Relaxed structures: Ni5Al

A uniaxial stress strained Ni5Al along [001]. Positive strain is tensile. The atoms and the rest of the lattice relaxed, so that the only stress is the imposed one.

Ni5Al (Cmmm), spin-polarized, relaxed in HSE06 (doubtful):
{"group": "Cmmm", "cell": {"a": 3.51, "b": 10.622, "c": 3.615}, "sites": [["Al", "2c", 0, 0.5, 0.5], ["Ni", "2a", 0, 0, 0], ["Ni", "4i", 0, 0.3336, 0], ["Ni", "4j", 0, 0.1687, 0.5]]}

Ni5Al (Cmmm), -1.5% uniaxial strain along [001], spin-polarized, relaxed in r2SCAN:
{"group": "Cmmm", "cell": {"a": 3.544, "b": 10.569, "c": 3.451}, "sites": [["Al", "2c", 0, 0.5, 0.5], ["Ni", "2a", 0, 0, 0], ["Ni", "4i", 0, 0.3308, 0], ["Ni", "4j", 0, 0.1672, 0.5]]}

Ni5Al (Cmmm), -1.5% uniaxial strain along [001], spin-polarized, relaxed in PBEsol:
{"group": "Cmmm", "cell": {"a": 3.539, "b": 10.533, "c": 3.435}, "sites": [["Al", "2c", 0, 0.5, 0.5], ["Ni", "2a", 0, 0, 0], ["Ni", "4i", 0, 0.3305, 0], ["Ni", "4j", 0, 0.1676, 0.5]]}

Ni5Al (Cmmm), -3% uniaxial strain along [001], spin-polarized, relaxed in r2SCAN:
{"group": "Cmmm", "cell": {"a": 3.565, "b": 10.636, "c": 3.399}, "sites": [["Al", "2c", 0, 0.5, 0.5], ["Ni", "2a", 0, 0, 0], ["Ni", "4i", 0, 0.3308, 0], ["Ni", "4j", 0, 0.1671, 0.5]]}

Ni5Al (Cmmm), -3% uniaxial strain along [001], spin-polarized, relaxed in PBEsol:
{"group": "Cmmm", "cell": {"a": 3.56, "b": 10.607, "c": 3.382}, "sites": [["Al", "2c", 0, 0.5, 0.5], ["Ni", "2a", 0, 0, 0], ["Ni", "4i", 0, 0.3305, 0], ["Ni", "4j", 0, 0.1676, 0.5]]}

Ni5Al (Cmmm), -4.5% uniaxial strain along [001], spin-polarized, relaxed in r2SCAN:
{"group": "Cmmm", "cell": {"a": 3.588, "b": 10.707, "c": 3.346}, "sites": [["Al", "2c", 0, 0.5, 0.5], ["Ni", "2a", 0, 0, 0], ["Ni", "4i", 0, 0.3307, 0], ["Ni", "4j", 0, 0.167, 0.5]]}

Ni5Al (Cmmm), -4.5% uniaxial strain along [001], spin-polarized, relaxed in PBEsol:
{"group": "Cmmm", "cell": {"a": 3.582, "b": 10.685, "c": 3.33}, "sites": [["Al", "2c", 0, 0.5, 0.5], ["Ni", "2a", 0, 0, 0], ["Ni", "4i", 0, 0.3305, 0], ["Ni", "4j", 0, 0.1675, 0.5]]}

Ni5Al (Cmmm), -4.5% uniaxial strain along [001], spin-polarized, relaxed in HSE06 (doubtful):
{"group": "Cmmm", "cell": {"a": 3.575, "b": 10.747, "c": 3.453}, "sites": [["Al", "2c", 0, 0.5, 0.5], ["Ni", "2a", 0, 0, 0], ["Ni", "4i", 0, 0.3326, 0], ["Ni", "4j", 0, 0.1679, 0.5]]}

Ni5Al (Cmmm), -4.5% uniaxial strain along [001], other dimensions held, spin-polarized, relaxed in r2SCAN:
{"group": "Cmmm", "cell": {"a": 3.525, "b": 10.504, "c": 3.346}, "sites": [["Al", "2c", 0, 0.5, 0.5], ["Ni", "2a", 0, 0, 0], ["Ni", "4i", 0, 0.331, 0], ["Ni", "4j", 0, 0.167, 0.5]]}

Ni5Al (Cmmm), -4.5% uniaxial strain along [001], other dimensions held, spin-polarized, relaxed in PBEsol:
{"group": "Cmmm", "cell": {"a": 3.519, "b": 10.465, "c": 3.33}, "sites": [["Al", "2c", 0, 0.5, 0.5], ["Ni", "2a", 0, 0, 0], ["Ni", "4i", 0, 0.3308, 0], ["Ni", "4j", 0, 0.1675, 0.5]]}
